Relaxed structures: TaZrN

The outermost plane of Zr on both faces of a (100) film of TaZrN was replaced by Al, Nb or Hf. The film has 15 atoms in its cell. They relaxed, at the in-plane lattice that an earlier step gave it.

A (100) film of TaZrN, about 8 Å thick, relaxed in PBEsol (VASP):
15
Lattice="3.079 0 0 0 9.1571 0 0 0 19.1577" pbc="T T F"
N 0 3.499 6.507
Zr 0 1.402 6.552
Ta 0 5.483 6.608
Ta 1.54 3.483 8.05
N 1.54 5.68 8.032
Zr 1.54 7.903 8.023
Zr 0 1.187 9.579
N 0 3.421 9.579
Ta 0 5.609 9.579
Ta 1.54 3.483 11.108
N 1.54 5.68 11.126
Zr 1.54 7.903 11.135
Ta 0 5.483 12.55
Zr 0 1.402 12.606
N 0 3.499 12.651

A (100) film of TaZrN, about 8 Å thick, with Al for the outermost Zr, relaxed in PBEsol (VASP):
15
Lattice="3.079 0 0 0 9.1571 0 0 0 19.1447" pbc="T T F"
Al 0 1.475 6.629
N 0 3.424 6.693
Ta 0 5.439 6.713
Zr 1.54 8.14 7.495
N 1.54 5.901 8.049
Ta 1.54 3.532 8.205
Zr 0 0.656 9.572
N 0 2.768 9.572
Ta 0 5.867 9.572
Ta 1.54 3.532 10.94
N 1.54 5.901 11.096
Zr 1.54 8.14 11.65
Ta 0 5.439 12.432
Al 0 1.475 12.516
N 0 3.424 12.451

A (100) film of TaZrN, about 8 Å thick, with Nb for the outermost Zr, relaxed in PBEsol (VASP):
15
Lattice="3.079 0 0 0 9.1571 0 0 0 19.1447" pbc="T T F"
N 0 3.453 6.509
Ta 0 5.46 6.626
Nb 0 1.456 6.725
Ta 1.54 3.43 8.027
N 1.54 5.637 8.035
Zr 1.54 7.887 7.958
Zr 0 1.241 9.572
N 0 3.52 9.572
Ta 0 5.709 9.572
Ta 1.54 3.43 11.118
N 1.54 5.637 11.109
Zr 1.54 7.887 11.187
Nb 0 1.456 12.42
Ta 0 5.46 12.519
N 0 3.453 12.636

A (100) film of TaZrN, about 8 Å thick, with Hf for the outermost Zr, relaxed in PBEsol (VASP):
15
Lattice="3.079 0 0 0 9.1571 0 0 0 19.1447" pbc="T T F"
N 0 3.475 6.495
Hf 0 1.411 6.572
Ta 0 5.465 6.606
Ta 1.54 3.481 8.044
N 1.54 5.693 8.03
Zr 1.54 7.927 7.996
Zr 0 1.182 9.572
N 0 3.422 9.572
Ta 0 5.606 9.572
Ta 1.54 3.481 11.101
N 1.54 5.693 11.115
Zr 1.54 7.927 11.148
Ta 0 5.465 12.539
Hf 0 1.411 12.573
N 0 3.475 12.65
